Relaxed structures: RuCoPdNi

In RuCoPdNi, every Pd atom was replaced by Mn or Pt. Each began in the structure of RuCoPdNi, and the atoms and the lattice relaxed within its symmetry.

RuCoMnNi (Pmmm), held on the lattice of RuCoPdNi, spin-polarized, relaxed in PBE (VASP):
{"group": "Pmmm", "cell": {"a": 3.538, "b": 3.775, "c": 3.889}, "sites": [["Co", "1f", 0.5, 0.5, 0], ["Mn", "1g", 0, 0.5, 0.5], ["Ni", "1d", 0.5, 0, 0.5], ["Ru", "1a", 0, 0, 0]]}
